Relaxed structures: Al

The outermost plane of Al on both faces of a (11-20) film of Al was replaced by Sc or W. The film has 14 atoms in its cell. They relaxed, at the in-plane lattice that an earlier step gave it.

A (11-20) film of Al, about 10 Å thick, relaxed in PBE (GPAW):
14
Lattice="4.71 0 0 0 4.9514 0 0 0 21.5165" pbc="T T F"
Al 3.532 0.731 6.56
Al 1.177 4.22 6.56
Al 1.177 1.698 7.857
Al 3.532 3.253 7.857
Al 3.532 0.806 9.356
Al 1.177 4.145 9.356
Al 1.177 1.64 10.758
Al 3.532 3.311 10.758
Al 3.532 0.806 12.16
Al 1.177 4.145 12.16
Al 1.177 1.698 13.659
Al 3.532 3.253 13.659
Al 3.532 0.731 14.956
Al 1.177 4.22 14.956

A (11-20) film of Al, about 10 Å thick, with Sc for the outermost Al, relaxed in PBE (GPAW):
14
Lattice="4.71 0 0 0 4.9514 0 0 0 21.3948" pbc="T T F"
Sc 3.532 1.138 6.298
Sc 1.177 3.813 6.298
Al 1.177 1.525 7.896
Al 3.532 3.426 7.896
Al 3.532 0.888 9.261
Al 1.177 4.063 9.261
Al 1.177 1.58 10.697
Al 3.532 3.371 10.697
Al 3.532 0.888 12.134
Al 1.177 4.063 12.134
Al 1.177 1.525 13.499
Al 3.532 3.426 13.499
Sc 3.532 1.138 15.096
Sc 1.177 3.813 15.096

A (11-20) film of Al, about 10 Å thick, with W for the outermost Al, relaxed in PBE (GPAW):
14
Lattice="4.71 0 0 0 4.9514 0 0 0 21.3948" pbc="T T F"
W 3.532 0.693 6.729
W 1.177 4.259 6.729
Al 1.177 1.702 7.707
Al 3.532 3.25 7.707
Al 3.532 0.829 9.297
Al 1.177 4.122 9.297
Al 1.177 1.635 10.697
Al 3.532 3.317 10.697
Al 3.532 0.829 12.098
Al 1.177 4.122 12.098
Al 1.177 1.702 13.688
Al 3.532 3.25 13.688
W 3.532 0.693 14.665
W 1.177 4.259 14.665
